Monoclinic Zr2HfGeSi2N8 from first principles

Zr2HfGeSi2N8 was derived from SnGeSiN4 (Cm; itself made from Ge3N4 by substitution) by replacing 50% of the Ge by Hf in an ordered pattern, then replacing Sn by Zr.

How was it computed?
We optimised the atoms and lattice with plane-wave PBEsol in VASP, keeping the symmetry. We then ran the hybrid HSE06@PBE (GPAW) on the result. For comparison we relaxed it with the machine-learned potential MACE-MPA-0.

Computing times, on virtual CPUs of a shared server
Method | k-points | One run
PBEsol (VASP) | 5×5×5 | not given
GLLB-SC (GPAW) | 5×5×5 | 6 min on 2 CPUs
HSE06@PBE (GPAW) | 3×3×3 | 4.4 min on 4 CPUs
MACE-MPA-0 | n/a | under 1 s on 1 CPU
One run is the wall time to compute the 14-atom cell from scratch, at fixed geometry with those k-points, plus any analysis of its bands, orbitals and charges, which differs between methods.

The HSE06@PBE k-mesh misses a band edge, which was reached by a step of 0.12 eV along the PBEsol bands.

Where are the atoms?
The crystal is monoclinic (Cm). Its primitive cell in fractional coordinates:
a, b, c = 5.925, 5.925, 6.252 Å; α, β, γ = 117.8°, 117.8°, 63.4°
N 0.4096 0.8504 0.162
N 0.3524 0.8857 0.6115
N 0.2933 0.2933 0.0197
N 0.3902 0.3902 0.6553
N 0.8867 0.8867 0.6367
N 0.8784 0.8784 0.1378
N 0.8857 0.3524 0.6115
N 0.8504 0.4096 0.162
Si 0.0917 0.0917 0.7531
Si 0.7587 0.7587 0.2701
Hf 0.1558 0.1558 0.3579
Ge 0.527 0.527 0.5566
Zr 0.1371 0.633 0.9079
Zr 0.633 0.1371 0.9079

What does the calculation predict?
Property | Method and value
Band gap (eV) | PBEsol gives 0.47, HSE06@PBE gives 1.47
Formation energy (eV/atom) | PBEsol gives −1.028, MACE-MPA-0 gives −0.923
Volume per atom (Å³) | PBEsol gives 11.72, MACE-MPA-0 gives 12.00
Bulk modulus (GPa) | MACE-MPA-0 gives 133
Harmonic-mean electron mass (m_e) | PBEsol gives 0.432

In PBEsol the gap is indirect; the valence edge is mainly N p.

What is known of its stability?
At 0 K, MACE-MPA-0 finds no imaginary vibration at the zone centre.